Crystal record: Ag2HgSnTeSe3 (Cm)

This crystal was derived from Cu2HgSnTe4 (I-42m) by replacing 75% of the Te by Se in an ordered pattern, then replacing Cu by Ag.

Method
Our DFT code relaxed the cell in r2SCAN, with our DFT code's soft PAW datasets, plane waves to 500 eV, Gaussian smearing of 0.1 eV. That geometry also served for the hybrid HSE06 (our DFT code). A copy was also relaxed with PBEsol (our DFT code).

Computing times, on virtual CPUs of a shared AMD EPYC server
Method | k-points | One run
r2SCAN (our DFT code) | 9×9×9 | 4.2 min on 4 CPUs
r2SCAN (VASP) | 9×9×9 | not given
PBEsol (our DFT code) | 9×9×9 | 5.5 min on 2 CPUs
HISS (our DFT code) | 5×5×5 | 92 s on 6 CPUs
HSE06 (our DFT code) | 9×9×9 | 3.6 min on 16 CPUs
One run is the wall time to compute the 8-atom cell from scratch, at fixed geometry with those k-points, plus any analysis of its bands, orbitals and charges, which differs between methods.

Spin-orbit coupling is left out of the properties listed below, though the crystal holds Hg and Te.

Structure
data_Ag2HgSnTeSe3
_symmetry_space_group_name_H-M 'Cm'
_symmetry_Int_Tables_number 8
_cell_length_a 8.763
_cell_length_b 8.614
_cell_length_c 7.597
_cell_angle_alpha 90
_cell_angle_beta 124.56
_cell_angle_gamma 90
loop_
_atom_site_label
_atom_site_fract_x
_atom_site_fract_y
_atom_site_fract_z
Ag1 0.0141 0.2686 0.5108
Sn1 0.4854 0 0.9909
Te1 0.8698 0 0.2658
Se1 0.3773 0.2404 0.7456
Se2 0.3701 0 0.2345
Hg1 0.9919 0 0.996

Stability
At 0 K, the machine-learned potential PET-OMat-S finds no imaginary vibration in a supercell of 64 atoms.

Properties
Property | Method and value
Band gap (eV) | r2SCAN gives 0.00, HSE06 gives 0.26, PBEsol gives 0.00
Formation energy (eV/atom) | r2SCAN gives −0.260, PBEsol gives −0.175
Volume per atom (Å³) | r2SCAN gives 29.51, PBEsol gives 28.62

It has no band gap in r2SCAN. The hybrid HISS in our DFT code disagrees on the band gap, giving 0.58 eV. r2SCAN+SOC in our DFT code has no result, as its electronic state failed the program's own checks.